Relaxed structures: MgAu8Ga2

Films of MgAu8Ga2 were cut with (001), (100) or (110) faces. Each has the bulk's composition, and bare surfaces. Indices refer to the conventional cell of the ordered crystal (C2/m). The in-plane lattice was held at the bulk's, and all atoms relaxed.

The (110) surface of MgAu8Ga2 (C2/m), 7.7 Å film, relaxed in PBEsol:
22
Lattice="6.5687 0.0016 0 -2.4709 7.3491 0 0 0 20.347" pbc="T T F"
Au 2.186 0.044 6.695
Au 2.546 2.938 7.07
Ga 0.912 4.991 7.102
Au 4.556 1.02 7.325
Au 3.283 5.879 7.627
Au 5.278 3.696 7.665
Mg 0.439 1.461 8.108
Au -0.688 6.036 9.048
Ga 3.028 3.992 9.502
Au 4.668 1.996 9.973
Au 0.592 3.635 10.038
Au 3.506 6.938 10.309
Au 1.901 1.229 10.374
Ga 1.071 6.581 10.845
Au 4.787 4.537 11.299
Mg -0.438 1.762 12.239
Au 0.815 4.694 12.72
Au -1.18 6.878 12.682
Au 2.013 2.204 13.022
Ga 3.187 5.583 13.245
Au 4.023 0.286 13.277
Au 4.383 3.18 13.652
